Relaxed structures: Hf2Zr3Al

In Hf2Zr3Al, every Hf atom was replaced by Ti, Nb or Ta. Each began in the structure of Hf2Zr3Al, and the atoms and the lattice relaxed within its symmetry.

Ta2Zr3Al (R32), held on the lattice of Hf2Zr3Al, relaxed in PBEsol (VASP):
{"group": "R32", "cell": {"a": 5.433, "c": 14.816}, "sites": [["Al", "3a", 0, 0, 0], ["Ta", "6c", 0, 0, 0.3329], ["Zr", "9e", 0, 0.3346, 0.5]]}
